Nb2MoGeSi5 (Cm)

Nb2MoGeSi5 was modelled from W3GeSi5 (Cm; itself made from WSi2 by substitution) by replacing 33.3% of the W by Mo in an ordered pattern, then replacing W by Nb.

Method
VASP relaxed the cell in PBEsol, with PBE PAW potentials (Si, Ge_d, Nb_sv, Mo_sv), a 500 eV cutoff, Gaussian smearing of 0.1 eV. A copy was also relaxed with the machine-learned potential PET-OMat-S.

Computing times, on virtual CPUs of a shared server
Method | k-points | One run
PBEsol (VASP) | 11×11×4 | 3.1 min on 4 CPUs
PET-OMat-S | n/a | under 1 s on 1 CPU
One run is the wall time to compute the 9-atom cell from scratch, at fixed geometry with those k-points, plus any analysis of its bands, orbitals and charges, which differs between methods.

The density of states is a broadened average over interpolated bands, and can be 20% or more from the value at the Fermi level itself.

Structure
data_Nb2MoGeSi5
_symmetry_space_group_name_H-M 'Cm'
_symmetry_Int_Tables_number 8
_cell_length_a 8.734
_cell_length_b 3.249
_cell_length_c 9.784
_cell_angle_alpha 90
_cell_angle_beta 111.82
_cell_angle_gamma 90
loop_
_atom_site_label
_atom_site_fract_x
_atom_site_fract_y
_atom_site_fract_z
Si1 0.3349 0 0.1038
Si2 0.3356 0 0.4506
Si3 0.6668 0 0.5558
Si4 0.3329 0 0.781
Si5 0.6656 0 0.8909
Ge1 0.6672 0 0.219
Mo1 0.9976 0 0.996
Nb1 0.9993 0 0.3333
Nb2 0.0003 0 0.6696

Properties
Property | Method and value
Formation energy (eV/atom) | PBEsol gives −0.524, PET-OMat-S gives −0.401
Volume per atom (Å³) | PBEsol gives 14.32, PET-OMat-S gives 14.71
Bulk modulus (GPa) | PET-OMat-S gives 168
Density of states at E_F (states/eV per atom) | PBEsol gives 0.27

It has no band gap in PBEsol, and the states at the Fermi level are mainly Nb d and Mo d.

Stability
At 0 K, PET-OMat-S finds no imaginary vibration in a supercell of 36 atoms.